Relaxed structures: CdSnSb2

Films of CdSnSb2 with (11-20) faces were cut to different thicknesses. Each has the bulk's composition, and bare surfaces. Indices refer to the conventional cell of the ordered crystal (P3m1). The in-plane lattice was held at the bulk's, and all atoms relaxed.

The (11-20) surface of CdSnSb2 (P3m1), 4.6 Å film, relaxed in PBEsol (VASP):
8
Lattice="7.494 0 0 0 7.9758 0 0 0 15.3034" pbc="T T F"
Sb 4.711 6.496 5.99
Sb 1.12 4.051 6.51
Sn 7.18 6.358 7.144
Cd 3.776 4.364 7.528
Cd 3.776 0.376 7.776
Sn 7.18 2.37 8.159
Sb 1.12 0.063 8.794
Sb 4.711 2.508 9.313

The (11-20) surface of CdSnSb2 (P3m1), 6.9 Å film, relaxed in PBEsol (VASP):
12
Lattice="7.494 0 0 0 7.9758 0 0 0 17.6067" pbc="T T F"
Sb 4.73 6.867 6.185
Sb 0.943 3.865 6.358
Cd 3.606 4.483 7.074
Sn 7.165 6.181 7.251
Sb 1.216 0.067 8.803
Sb 4.656 2.546 8.803
Sn 7.489 2.727 8.803
Cd 4.114 7.697 8.803
Sn 7.165 6.181 10.356
Cd 3.606 4.483 10.532
Sb 0.943 3.865 11.249
Sb 4.73 6.867 11.421

The (11-20) surface of CdSnSb2 (P3m1), 9.2 Å film, relaxed in PBEsol (VASP):
16
Lattice="7.494 0 0 0 7.9758 0 0 0 19.9101" pbc="T T F"
Sb 4.647 6.767 5.954
Sb 1.006 3.931 6.552
Sn 7.071 6.268 7.067
Cd 3.705 4.501 7.245
Cd 4.052 7.866 8.461
Sb 1.1 7.964 8.767
Sn 7.4 2.647 8.85
Sb 4.592 2.593 8.999
Sb 4.592 6.581 10.911
Sb 1.1 3.976 11.143
Sn 7.4 6.635 11.06
Cd 4.052 3.878 11.449
Cd 3.705 0.513 12.665
Sn 7.071 2.28 12.843
Sb 1.006 7.919 13.358
Sb 4.647 2.779 13.957
